Co4Rh5Zn (P4/mmm)

This crystal was modelled from Fe4Rh5Zn (P4/mmm) by replacing Fe by Co.

VASP relaxed the cell in r2SCAN, with PBE PAW potentials (Co, Zn, Rh_pv), a 450 eV cutoff, Gaussian smearing of 0.1 eV. That geometry also served for LDA (GPAW). A copy was also relaxed with PBEsol (VASP) and the machine-learned potential MACE-MPA-0.

Computing times, on virtual CPUs of a shared Intel Xeon server
Method | k-points | One run
r2SCAN (VASP) | 11×11×2 | not given
PBEsol (VASP) | 11×11×2 | not given
LDA (GPAW) | 11×11×2 | 6.2 min on 8 CPUs
MACE-MPA-0 | n/a | under 1 s on 1 CPU
PBEsol+DMFT (w2dynamics) | 12×12×2 | not given
One run is the wall time to compute the 10-atom cell from scratch, at fixed geometry with those k-points, plus any analysis of its bands, orbitals and charges, which differs between methods. DMFT's k-points and times are for primitive cells, which can have fewer atoms, and one run covers its bands and all the iterations of its loop.

The cell's proportions changed by 34% as it relaxed. r2SCAN tends to overstate a metal's moments. Optical values are for the mean permittivity over polarisations, from direct transitions, broadened by 0.1 eV or more, and lack excitons, local fields and phonons. They have a k-mesh of their own (16×16×4), which can leave them a few per cent off. Free electrons have Gaussian fillings of 0.2 eV here, and an assumed damping of 0.1 eV. In tests on known metals, the reflectance of orange or red light was typically 5 points off, but up to 30 in coloured ones such as copper and gold. In tests on known crystals, the index and extinction at 193 nm were typically 0.1 off, and at times 0.6. The density of states is a broadened average over interpolated bands, and can be 20% or more from the value at the Fermi level itself. The spins were started parallel, and another order may lie lower.

The crystal is tetragonal (P4/mmm). Its primitive cell in extended XYZ format, in Å:
10
Lattice="2.742 0 0 0 2.742 0 0 0 17.1481" pbc="T T T"
Co 0 0 1.713
Co 0 0 15.435
Co 0 0 5.149
Co 0 0 11.999
Zn 0 0 8.574
Rh 1.371 1.371 0
Rh 1.371 1.371 3.416
Rh 1.371 1.371 13.732
Rh 1.371 1.371 6.795
Rh 1.371 1.371 10.353

At 0 K, MACE-MPA-0 finds no imaginary vibration at the zone centre.

Property | r2SCAN | PBEsol | MACE-MPA-0 | LDA
Formation energy (eV/atom) | −0.062 | 0.021 | −0.004 | n/a
Spin moment per atom (μB) | 1.27 | 0.77 | n/a | 0.83
Volume per atom (Å³) | 12.89 | 12.31 | 13.10 | n/a
Reflectance at 589 nm (%) | 67.3 | 74.0 | n/a | n/a
Refractive index at 589 nm | 2.72 | 2.62 | n/a | n/a
Extinction coefficient at 193 nm | 1.77 | 1.92 | n/a | n/a
Bulk modulus (GPa) | n/a | n/a | 205 | n/a
Density of states at E_F (states/eV per atom) | 0.78 | 1.49 | n/a | 1.61

It has no band gap in r2SCAN, and the states at the Fermi level are mainly Rh d and Co d. Dynamical mean-field theory (PBEsol+DMFT in w2dynamics; U = 7.3 eV and J = 0.88 eV on Co d; U = 4.5 eV and J = 0.67 eV on Rh d) describes the paramagnet at 600 K. Such results depend on U and J. The paramagnet is a metal whose quasiparticles are damped, so its mass enhancement is rough. It has a mass enhancement of 2.6 and unscreened d moments of up to 1.2 μB.